Relaxed structures: NbW2

Films of NbW2 with (010) faces were cut to different thicknesses. Each has the bulk's composition, and bare surfaces. Indices refer to the conventional cell of the ordered crystal (Fmmm). On the cubic axes of the simpler crystal in which Nb and W aren't told apart, (010) is of the type {110}. The in-plane lattice was held at the bulk's, and all atoms relaxed.

The (010) surface of NbW2 (Fmmm), 4.5 Å film, relaxed in PBE (Quantum ESPRESSO):
6
Lattice="7.0393 0.0002 0 -0.734 3.1295 0 0 0 15.2714" pbc="T T F"
Nb 0 0 6.464
W 4.46 1.046 6.638
W 1.845 2.084 6.638
W 2.212 0.519 8.633
W 4.093 2.611 8.633
Nb -0.367 1.565 8.808
